Computed properties of ZrTaN3 (Pnma)

The starting structure is a calculated one from the Alexandria database (agm005724487).

How was it computed?
The geometry is from HSE06 (420 eV cutoff) under symmetry constraints. Values from r2SCAN, the machine-learned potential PET-MAD-S 1.6 and r2SCAN+D3(BJ)-ATM follow a separate relaxation.

Computing times, on virtual CPUs of a shared AMD EPYC server
Method | k-points | One run
HSE06 | 4×7×2 | 97 s on 2 CPUs
r2SCAN | 4×7×2 | 54 s on 1 CPU
r2SCAN+D3(BJ)-ATM | 4×7×2 | 42 s on 1 CPU
PET-MAD-S 1.6 | n/a | under 1 s on 1 CPU
One run is the wall time to compute the 20-atom cell from scratch, at fixed geometry with those k-points, plus any analysis of its bands, orbitals and charges, which differs between methods.

What does the calculation predict?
Band gap (eV): HSE06 gives 0.47, r2SCAN gives 0.16, r2SCAN+D3(BJ)-ATM gives 0.14
Formation energy (eV/atom): HSE06 gives −1.344, r2SCAN gives −1.470, PET-MAD-S 1.6 gives −1.533, r2SCAN+D3(BJ)-ATM gives −1.521
Volume per atom (Å³): HSE06 gives 10.60, r2SCAN gives 10.73, PET-MAD-S 1.6 gives 10.67, r2SCAN+D3(BJ)-ATM gives 10.66
Bulk modulus (GPa): PET-MAD-S 1.6 gives 277
Shear modulus (GPa): PET-MAD-S 1.6 gives 130
Debye temperature from elasticity (K): PET-MAD-S 1.6 gives 551

What is known of its stability?
At 0 K, PBEsol in a DFT program finds no imaginary vibration at the zone centre.

Where are the atoms?
data_ZrTaN3
_symmetry_space_group_name_H-M 'Pnma'
_symmetry_Int_Tables_number 62
_cell_length_a 5.711
_cell_length_b 3.086
_cell_length_c 12.033
_cell_angle_alpha 90
_cell_angle_beta 90
_cell_angle_gamma 90
loop_
_atom_site_label
_atom_site_fract_x
_atom_site_fract_y
_atom_site_fract_z
N1 0.0314 0.25 0.6006
N2 0.1436 0.25 0.2151
N3 0.3722 0.25 0.4379
Zr1 0.1575 0.25 0.7973
Ta1 0.2558 0.25 0.0498

Zr has 8 N at 2.16 to 2.47 Å; Ta has 7 N at 2.06 to 2.40 Å.